Relaxed structures: Cs2NaLaCl6

In Cs2NaLaCl6, a fraction x of the Cl atoms was replaced by Br. Every composition used one cell of 10 atoms with 6 of these sites, and the atoms and the lattice relaxed.

Cs2NaLaCl6 (Fm-3m), relaxed in PBEsol+D3(BJ) (SIESTA):
{"group": "Fm-3m", "cell": {"a": 10.727}, "sites": [["Cl", "24e", 0, 0, 0.2538], ["Cs", "8c", 0.25, 0.25, 0.25], ["La", "4a", 0, 0, 0], ["Na", "4b", 0, 0, 0.5]]}

Cs2NaLaBr2Cl4 (I4/mmm), unstable to distortion according to a learned potential, relaxed in LDA (GPAW):
{"group": "I4/mmm", "cell": {"a": 7.531, "c": 11.241}, "sites": [["Br", "4e", 0, 0, 0.2548], ["Cl", "8h", 0.2463, 0.2463, 0.5], ["Cs", "4d", 0, 0.5, 0.25], ["La", "2a", 0, 0, 0], ["Na", "2b", 0, 0, 0.5]]}

Cs2NaLaBr4Cl2 (I4/mmm), unstable to distortion according to a learned potential, relaxed in r2SCAN (VASP):
{"group": "I4/mmm", "cell": {"a": 8.219, "c": 10.933}, "sites": [["Br", "8h", 0.2483, 0.2483, 0.5], ["Cl", "4e", 0, 0, 0.2511], ["Cs", "4d", 0, 0.5, 0.25], ["La", "2a", 0, 0, 0], ["Na", "2b", 0, 0, 0.5]]}

Cs2NaLaBr4Cl2 (I4/mmm), unstable to distortion according to a learned potential, relaxed in PBEsol+D3(BJ) (SIESTA):
{"group": "I4/mmm", "cell": {"a": 7.989, "c": 10.662}, "sites": [["Br", "8h", 0.2458, 0.2458, 0.5], ["Cl", "4e", 0, 0, 0.2537], ["Cs", "4d", 0, 0.5, 0.25], ["La", "2a", 0, 0, 0], ["Na", "2b", 0, 0, 0.5]]}

Cs2NaLaBr6 (Fm-3m), unstable to distortion according to a learned potential, relaxed in PBEsol (VASP):
{"group": "Fm-3m", "cell": {"a": 11.472}, "sites": [["Br", "24e", 0, 0, 0.2512], ["Cs", "8c", 0.25, 0.25, 0.25], ["La", "4a", 0, 0, 0], ["Na", "4b", 0, 0, 0.5]]}

Cs2NaLaBr6 (Fm-3m), unstable to distortion according to a learned potential, relaxed in r2SCAN (VASP):
{"group": "Fm-3m", "cell": {"a": 11.584}, "sites": [["Br", "24e", 0, 0, 0.2515], ["Cs", "8c", 0.25, 0.25, 0.25], ["La", "4a", 0, 0, 0], ["Na", "4b", 0, 0, 0.5]]}

Cs2NaLaBr6 (Fm-3m), unstable to distortion according to a learned potential, relaxed in PBEsol+D3(BJ) (SIESTA):
{"group": "Fm-3m", "cell": {"a": 11.251}, "sites": [["Br", "24e", 0, 0, 0.2542], ["Cs", "8c", 0.25, 0.25, 0.25], ["La", "4a", 0, 0, 0], ["Na", "4b", 0, 0, 0.5]]}
